Computed properties of Ba2Sr2Se3Te (Pmmm)

This crystal was modelled from Ba4Se3Te (Pmmm) by replacing 50% of the Ba by Sr in an ordered pattern.

Structure relaxed by r2SCAN in the program VASP. Also run on that structure: the hybrid HSE06 (VASP). Relaxed separately: PBEsol (Quantum ESPRESSO) and the machine-learned potential MACE-MPA-0.

Computing times, on virtual CPUs of a shared Intel Xeon server
Method | k-points | One run
r2SCAN (VASP) | 5×4×3 | not given
r2SCAN (GPAW) | 5×4×3 | 8.9 min on 8 CPUs
PBEsol (Quantum ESPRESSO) | 5×4×3 | not given
GLLB-SC (GPAW) | 5×4×3 | 4 min on 2 CPUs
v2-sregTM (VASP) | 5×4×3 | not given
DD-r2SCANH (VASP) | 3×2×2 | not given
HSE06 (VASP) | 3×2×2 | not given
MACE-MPA-0 | n/a | under 1 s on 1 CPU
One run is the wall time to compute the 8-atom cell from scratch, at fixed geometry with those k-points, plus any analysis of its bands, orbitals and charges, which differs between methods. One run of DD-r2SCANH (VASP) leaves out the run for its permittivity.

Spin-orbit coupling is left out of the properties listed below, though the crystal holds Te.

The crystal is orthorhombic (Pmmm). Its primitive cell in POSCAR format:
Ba2Sr2Se3Te
1.0
4.6685 0 0
0 6.5653 0
0 0 9.3622
Se Te Sr Ba
3 1 2 2
Direct
0 0.5 0.5
0.5 0 0.2541
0.5 0 0.7459
0 0.5 0
0 0 0
0 0 0.5
0.5 0.5 0.263
0.5 0.5 0.737

Ba has 4 Se at 3.22 to 3.28 and 2 Te at 3.39 Å.

At 0 K, MACE-MPA-0 finds no imaginary vibration in a supercell of 32 atoms. Its r2SCAN energy of mixing from Ba4Se3Te and Sr4Se3Te in the Pmmm structure is +35 meV/atom.

Property | r2SCAN | HSE06 | PBEsol | MACE-MPA-0
Band gap (eV) | 2.22 | 2.64 | 1.63 | n/a
Formation energy (eV/atom) | −2.253 | n/a | −1.937 | −1.949
Volume per atom (Å³) | 35.87 | n/a | 34.44 | 36.31
Bulk modulus (GPa) | 39 | n/a | 40 | 39
Harmonic-mean hole mass (m_e) | 0.48 | n/a | n/a | n/a
Shear modulus (GPa) | 24 | n/a | 23 | 23

In r2SCAN the gap is direct; the valence edge is mainly Te p and Se p; the conduction edge is mainly Ba d and Sr d. GLLB-SC in the program GPAW disagrees on the band gap, giving 3.65 eV.